HgCd3Zn4Te8 (R3m)

HgCd3Zn4Te8 was built from MgCd3Zn4Te8 (R3m; itself made from CdZnTe2 by substitution) by replacing Mg by Hg.

How was it computed?
PBEsol: plane-wave DFT (VASP), gave the structure
HSE06: hybrid DFT (VASP), at the PBEsol geometry
MACE-MPA-0: machine-learned potential, relaxed for itself

Computing times, on virtual CPUs of a shared Intel Xeon server
Method | k-points | One run
PBEsol (VASP) | 3×3×3 | not given
MN12-L (VASP) | 3×3×3 | not given
r2SCAN (GPAW) | 3×3×3 | 31 min on 8 CPUs
B1WC (VASP) | 2×2×2 | not given
HSE06 (VASP) | 2×2×2 | not given
MACE-MPA-0 | n/a | under 1 s on 1 CPU
One run is the wall time to compute the 16-atom cell from scratch, at fixed geometry with those k-points, plus any analysis of its bands, orbitals and charges, which differs between methods.

Spin-orbit coupling is left out of the properties listed below, though the crystal holds Hg and Te.

Where are the atoms?
data_HgCd3Zn4Te8
_symmetry_space_group_name_H-M 'R3m'
_symmetry_Int_Tables_number 160
_cell_length_a 8.872
_cell_length_b 8.872
_cell_length_c 21.869
_cell_angle_alpha 90
_cell_angle_beta 90
_cell_angle_gamma 120
loop_
_atom_site_label
_atom_site_fract_x
_atom_site_fract_y
_atom_site_fract_z
Hg1 0 0 0.4976
Zn1 0.5004 0.0008 0.0008
Zn2 0 0 0.0008
Cd1 0.3336 0.1668 0.1651
Te1 0.3333 0.1666 0.0371
Te2 0.1662 0.3325 0.214
Te3 0 0 0.3697
Te4 0 0 0.8807

Zn has 4 Te at 2.63 to 2.68 Å; Cd has 4 Te at 2.77 to 2.80 Å; Hg has 4 Te at 2.79 to 2.80 Å.

What does the calculation predict?
Band gap (eV): PBEsol gives 0.49, HSE06 gives 1.47
Formation energy (eV/atom): PBEsol gives −0.336, MACE-MPA-0 gives −0.438
Volume per atom (Å³): PBEsol gives 31.06, MACE-MPA-0 gives 33.25
Bulk modulus (GPa): PBEsol gives 45, MACE-MPA-0 gives 39
Harmonic-mean electron mass (m_e): PBEsol gives 0.050
Harmonic-mean hole mass (m_e): PBEsol gives 0.12

In PBEsol the gap is direct; the valence edge is mainly Te p; the conduction edge is mainly Te s and Zn s.

What is known of its stability?
At 0 K, PBEsol finds no imaginary vibration at the zone centre.